Relaxed structures: Pd5IrGeSi2

Biaxial strain was applied to Pd5IrGeSi2 in the (010) plane. Positive strain is tensile. Indices refer to the conventional cell of the ordered crystal (Amm2). The atoms and the rest of the lattice relaxed, so that the only stress is the imposed one.

Pd5IrGeSi2 (Amm2), relaxed in r2SCAN (VASP):
{"group": "Amm2", "cell": {"a": 3.717, "b": 10.873, "c": 6.537}, "sites": [["Ge", "2b", 0.5, 0, 0.0225], ["Ir", "2a", 0, 0, 0.2735], ["Pd", "2b", 0.5, 0, 0.6142], ["Pd", "4d", 0, 0.1344, 0.8714], ["Pd", "4e", 0.5, 0.2184, 0.169], ["Si", "4d", 0, 0.1613, 0.5045]]}

Pd5IrGeSi2 (Amm2), -3% biaxial strain in the (010) plane, relaxed in r2SCAN (VASP):
{"group": "Amm2", "cell": {"a": 3.605, "b": 11.359, "c": 6.339}, "sites": [["Ge", "2b", 0.5, 0, 0.9875], ["Ir", "2a", 0, 0, 0.7259], ["Pd", "2b", 0.5, 0, 0.3871], ["Pd", "4d", 0, 0.1357, 0.1357], ["Pd", "4e", 0.5, 0.2042, 0.8073], ["Si", "4d", 0, 0.1657, 0.5068]]}

Pd5IrGeSi2 (Amm2), -3% biaxial strain in the (010) plane, relaxed in PBE (VASP):
{"group": "Amm2", "cell": {"a": 3.608, "b": 11.568, "c": 6.327}, "sites": [["Ge", "2b", 0.5, 0, 0.9899], ["Ir", "2a", 0, 0, 0.7254], ["Pd", "2b", 0.5, 0, 0.3882], ["Pd", "4d", 0, 0.1364, 0.1369], ["Pd", "4e", 0.5, 0.2019, 0.8021], ["Si", "4d", 0, 0.1662, 0.5092]]}

Pd5IrGeSi2 (Amm2), -1.5% biaxial strain in the (010) plane, relaxed in r2SCAN (VASP):
{"group": "Amm2", "cell": {"a": 3.661, "b": 11.096, "c": 6.437}, "sites": [["Ge", "2b", 0.5, 0, 0.0177], ["Ir", "2a", 0, 0, 0.2743], ["Pd", "2b", 0.5, 0, 0.6135], ["Pd", "4d", 0, 0.1346, 0.8683], ["Pd", "4e", 0.5, 0.2117, 0.1796], ["Si", "4d", 0, 0.1638, 0.4993]]}

Pd5IrGeSi2 (Amm2), -1.5% biaxial strain in the (010) plane, relaxed in PBE (VASP):
{"group": "Amm2", "cell": {"a": 3.663, "b": 11.304, "c": 6.425}, "sites": [["Ge", "2b", 0.5, 0, 0.9873], ["Ir", "2a", 0, 0, 0.7264], ["Pd", "2b", 0.5, 0, 0.3895], ["Pd", "4d", 0, 0.1353, 0.1349], ["Pd", "4e", 0.5, 0.2056, 0.8088], ["Si", "4d", 0, 0.1652, 0.5047]]}

Pd5IrGeSi2 (Amm2), +1.5% biaxial strain in the (010) plane, relaxed in r2SCAN (VASP):
{"group": "Amm2", "cell": {"a": 3.772, "b": 10.687, "c": 6.633}, "sites": [["Ge", "2b", 0.5, 0, 0.0249], ["Ir", "2a", 0, 0, 0.2724], ["Pd", "2b", 0.5, 0, 0.614], ["Pd", "4d", 0, 0.1349, 0.8722], ["Pd", "4e", 0.5, 0.2217, 0.1638], ["Si", "4d", 0, 0.1591, 0.5084]]}

Pd5IrGeSi2 (Amm2), +1.5% biaxial strain in the (010) plane, relaxed in PBE (VASP):
{"group": "Amm2", "cell": {"a": 3.775, "b": 10.844, "c": 6.621}, "sites": [["Ge", "2b", 0.5, 0, 0.0213], ["Ir", "2a", 0, 0, 0.2725], ["Pd", "2b", 0.5, 0, 0.6114], ["Pd", "4d", 0, 0.1347, 0.871], ["Pd", "4e", 0.5, 0.2183, 0.1704], ["Si", "4d", 0, 0.1607, 0.5059]]}

Pd5IrGeSi2 (Amm2), +3% biaxial strain in the (010) plane, relaxed in r2SCAN (VASP):
{"group": "Amm2", "cell": {"a": 3.828, "b": 10.513, "c": 6.731}, "sites": [["Ge", "2b", 0.5, 0, 0.0263], ["Ir", "2a", 0, 0, 0.2712], ["Pd", "2b", 0.5, 0, 0.6137], ["Pd", "4d", 0, 0.1357, 0.8723], ["Pd", "4e", 0.5, 0.2236, 0.1603], ["Si", "4d", 0, 0.157, 0.5118]]}

Pd5IrGeSi2 (Amm2), +3% biaxial strain in the (010) plane, relaxed in PBE (VASP):
{"group": "Amm2", "cell": {"a": 3.831, "b": 10.663, "c": 6.719}, "sites": [["Ge", "2b", 0.5, 0, 0.0233], ["Ir", "2a", 0, 0, 0.2714], ["Pd", "2b", 0.5, 0, 0.6113], ["Pd", "4d", 0, 0.1353, 0.8718], ["Pd", "4e", 0.5, 0.2213, 0.1654], ["Si", "4d", 0, 0.1584, 0.5098]]}

Pd5IrGeSi2 (Amm2), +3% biaxial strain in the (010) plane, other dimensions held, relaxed in r2SCAN (VASP):
{"group": "Amm2", "cell": {"a": 3.828, "b": 10.876, "c": 6.731}, "sites": [["Ge", "2b", 0.5, 0, 0.0325], ["Ir", "2a", 0, 0, 0.2756], ["Pd", "2b", 0.5, 0, 0.618], ["Pd", "4d", 0, 0.1354, 0.874], ["Pd", "4e", 0.5, 0.227, 0.1533], ["Si", "4d", 0, 0.1577, 0.5097]]}

Pd5IrGeSi2 (Amm2), +3% biaxial strain in the (010) plane, other dimensions held, relaxed in PBE (VASP):
{"group": "Amm2", "cell": {"a": 3.831, "b": 11.054, "c": 6.719}, "sites": [["Ge", "2b", 0.5, 0, 0.029], ["Ir", "2a", 0, 0, 0.2761], ["Pd", "2b", 0.5, 0, 0.6161], ["Pd", "4d", 0, 0.1352, 0.8735], ["Pd", "4e", 0.5, 0.2246, 0.1584], ["Si", "4d", 0, 0.1592, 0.5074]]}
